Crystal record: Ca3SrTa2O9 (P63/m)

This crystal was built from Ba3SrTa2O9 (P63/m) by replacing Ba by Ca.

The DFT code relaxed the cell in r2SCAN, with the DFT code's soft PAW datasets, plane waves to 500 eV, Gaussian smearing of 0.02 eV. That geometry also served for the hybrid HSE06. A copy was also relaxed with PBEsol.

Computing times, on virtual CPUs of a shared AMD EPYC server
Method | k-points | One run
r2SCAN | 4×4×1 | 79 s on 1 CPU
PBEsol | 4×4×1 | 50 s on 1 CPU
r2SCAN+D3(BJ) | 4×4×1 | 27 s on 1 CPU
HSE06 | 2×2×1 | 52 s on 1 CPU
DD-PBE0+SOC | 2×2×1 | 3.9 min on 4 CPUs
One run is the wall time to compute the 30-atom cell from scratch, at fixed geometry with those k-points, plus any analysis of its bands, orbitals and charges, which differs between methods. One run of DD-PBE0+SOC leaves out the run for its permittivity.

A machine-learned potential finds that this structure, once disturbed, distorts and gains at least 6 meV per atom.

data_Ca3SrTa2O9
_symmetry_space_group_name_H-M 'P63/m'
_symmetry_Int_Tables_number 176
_cell_length_a 5.678
_cell_length_b 5.678
_cell_length_c 15.854
_cell_angle_alpha 90
_cell_angle_beta 90
_cell_angle_gamma 120
loop_
_atom_site_label
_atom_site_fract_x
_atom_site_fract_y
_atom_site_fract_z
O1 0.4259 0.035 0.25
O2 0.3497 0.2966 0.1049
Sr1 0 0 0
Ca1 0 0 0.25
Ca2 0.3333 0.6667 0.1502
Ta1 0.6667 0.3333 0.1546

Property | Method and value
Band gap (eV) | r2SCAN gives 5.16, HSE06 gives 6.23, PBEsol gives 4.59
Formation energy (eV/atom) | r2SCAN gives −3.289, PBEsol gives −3.098
Volume per atom (Å³) | r2SCAN gives 14.76, PBEsol gives 14.55
Bulk modulus (GPa) | PBEsol gives 100
Harmonic-mean electron mass (m_e) | r2SCAN gives 1.950, PBEsol gives 1.647
Harmonic-mean hole mass (m_e) | r2SCAN gives 2.77, PBEsol gives 2.66

In r2SCAN the gap is indirect; the valence edge is mainly O p.

At 0 K, r2SCAN finds it unstable, with imaginary vibration at the zone centre (down to 87i cm⁻¹).